Relaxed structures: CsAgPSe3

In CsAgPSe3, one P atom in 4 was replaced by S, Ge or Sb. All runs used one cell of 24 atoms, in which the atoms and the lattice relaxed.

S substituting for P in CsAgPSe3 (P21/c), 1 in 4, spin-polarized, relaxed in r2SCAN:
24
Lattice="-6.8472 -0.0318 0.1074 -0.9006 -0.0817 -8.6193 -0.0611 -12.6991 -0.1148" pbc="T T T"
Cs -2.588 -4.382 -8.491
Se -2.826 -10.581 -8.334
P -3.989 -12.334 -7.708
Ag -7.303 -0.908 -7.35
Se -2.274 -7.771 -6.842
Se -5.746 -11.716 -6.559
Se -2.812 -1.178 -6.478
Se -5.865 -5.157 -6.212
Ag -4.351 -7.225 -5.567
S -0.851 -5.727 -5.299
Cs -2.254 -10.593 -4.527
Se -1.858 -3.938 -4.46
Cs -5.485 -2.092 -4.08
Se -5.844 -8.621 -3.942
Ag -3.552 -5.508 -3.31
P -6.957 -6.912 -3.204
Se -1.948 -7.446 -2.336
Se -4.961 -11.686 -2.129
Se -5.817 -5.407 -2.089
Se -2.036 -1.183 -2.07
Ag -0.48 -11.996 -1.29
P -3.787 -0.55 -0.918
Se -4.957 -2.303 -0.321
Cs -5.166 -8.539 -0.005

S substituting for P in CsAgPSe3 (P21/c), 1 in 4, spin-polarized, relaxed in PBEsol:
24
Lattice="-6.7368 -0.0191 0.1717 -0.8015 0.0078 -8.3734 -0.0356 -12.2475 0.0141" pbc="T T T"
Cs -2.432 -4.108 -8.242
Se -2.661 -9.969 -7.967
P -3.797 -11.757 -7.314
Ag -7.077 -0.769 -7.043
Se -1.995 -7.372 -6.353
Se -5.552 -11.13 -6.156
Se -2.649 -1.077 -6.211
Se -5.741 -5.038 -6.082
Ag -4.188 -6.934 -5.242
S -0.903 -5.485 -5.225
Cs -2.167 -10.255 -4.207
Se -1.836 -3.584 -4.095
Cs -5.31 -2.06 -3.997
Se -5.712 -8.398 -3.782
P -6.829 -6.67 -3.054
Ag -3.395 -5.257 -3.028
Se -1.89 -7.24 -2.157
Se -4.899 -11.211 -1.972
Se -5.689 -5.139 -1.956
Se -1.972 -1.156 -2.028
Ag -0.461 -11.51 -1.111
P -3.736 -0.515 -0.872
Se -4.885 -2.277 -0.23
Cs -5.114 -8.195 0.072

Ge substituting for P in CsAgPSe3 (P21/c), 1 in 4, relaxed in r2SCAN:
24
Lattice="-6.8925 0.0457 0.0302 -1.0068 -0.0072 -8.5927 0.0816 -12.668 -0.0183" pbc="T T T"
Cs -2.723 -4.184 -8.513
Se -2.852 -10.402 -8.294
P -4 -12.141 -7.635
Ag -7.452 -0.674 -7.359
Se -5.73 -11.506 -6.452
Se -2.065 -7.361 -6.528
Se -5.741 -5.223 -6.453
Se -2.946 -1.004 -6.505
Ag -4.323 -7.173 -5.42
Ge -0.803 -5.781 -5.326
Se -1.989 -3.908 -4.615
Cs -2.247 -10.495 -4.42
Cs -5.522 -2.2 -4.172
Se -5.855 -8.586 -3.88
P -6.986 -6.784 -3.279
Ag -3.458 -5.498 -3.184
Se -1.886 -7.415 -2.185
Se -4.915 -11.627 -2.077
Se -5.782 -5.354 -2.078
Se -2.127 -1.121 -2.117
Ag -0.399 -11.964 -1.199
P -3.858 -0.486 -0.941
Se -5.009 -2.227 -0.287
Cs -5.145 -8.442 -0.049

Ge substituting for P in CsAgPSe3 (P21/c), 1 in 4, relaxed in PBEsol:
24
Lattice="-6.8106 0.0446 0.0666 -0.9492 -0.039 -8.4595 0.0819 -12.1862 -0.0658" pbc="T T T"
Cs -2.597 -4.086 -8.417
Se -2.784 -9.933 -8.238
P -3.89 -11.698 -7.54
Ag -7.286 -0.718 -7.213
Se -2.058 -7.146 -6.462
Se -5.681 -4.944 -6.418
Se -2.818 -1.053 -6.365
Se -5.624 -11.083 -6.338
Ag -4.304 -6.862 -5.379
Ge -0.796 -5.542 -5.278
Se -1.97 -3.675 -4.484
Cs -2.232 -10.12 -4.37
Cs -5.409 -2.109 -4.096
Se -5.733 -8.367 -3.874
P -6.855 -6.567 -3.226
Ag -3.347 -5.344 -3.105
Se -4.896 -11.138 -2.077
Se -1.818 -7.214 -2.125
Se -2.089 -1.106 -2.107
Se -5.647 -5.122 -2.032
Ag -0.421 -11.485 -1.219
P -3.821 -0.49 -0.906
Se -4.925 -2.262 -0.211
Cs -5.135 -8.102 -0.024

Sb substituting for P in CsAgPSe3 (P21/c), 1 in 4, relaxed in r2SCAN:
24
Lattice="-6.8935 0.0653 0.0035 -1.0425 0.0139 -8.6735 0.1182 -12.8157 0.007" pbc="T T T"
Cs -2.763 -4.124 -8.667
Se -2.837 -10.531 -8.302
P -4.012 -12.274 -7.701
Ag -7.518 -0.679 -7.517
Se -2.112 -7.542 -6.671
Se -5.677 -5.15 -6.586
Se -3.013 -1.009 -6.604
Se -5.762 -11.662 -6.539
Ag -4.381 -7.17 -5.465
Sb -0.824 -5.856 -5.367
Se -2.124 -3.883 -4.606
Cs -2.188 -10.636 -4.489
Cs -5.596 -2.117 -4.198
Se -5.772 -8.667 -3.843
P -6.937 -6.933 -3.172
Ag -3.453 -5.603 -3.158
Se -1.897 -7.543 -2.169
Se -2.093 -1.059 -2.151
Se -4.842 -11.713 -2.093
Se -5.8 -5.41 -2.06
Ag -0.331 -12.051 -1.175
P -3.845 -0.449 -0.995
Se -5.014 -2.2 -0.401
Cs -5.022 -8.577 -0.028

Sb substituting for P in CsAgPSe3 (P21/c), 1 in 4, relaxed in PBEsol:
24
Lattice="-6.789 0.0658 0.0353 -0.9865 0.0163 -8.5415 0.1215 -12.3769 0.0101" pbc="T T T"
Se -2.731 -10.087 -8.207
P -3.891 -11.836 -7.56
Ag -7.341 -0.647 -7.349
Se -2.091 -7.368 -6.583
Se -5.56 -4.908 -6.49
Se -2.901 -1.028 -6.468
Se -5.635 -11.21 -6.385
Ag -4.317 -6.9 -5.393
Sb -0.818 -5.635 -5.291
Se -2.084 -3.645 -4.462
Cs -2.133 -10.298 -4.403
Cs -5.475 -2.025 -4.109
Se -5.619 -8.433 -3.786
P -6.786 -6.703 -3.088
Ag -3.349 -5.416 -3.081
Se -4.795 -11.257 -2.059
Se -1.853 -7.33 -2.11
Se -2.06 -1.08 -2.134
Se -5.658 -5.154 -1.986
Ag -0.346 -11.653 -1.172
P -3.808 -0.449 -0.965
Se -4.965 -2.205 -0.339
Cs -4.959 -8.249 -0.001
Cs -1.687 -4.037 0.009
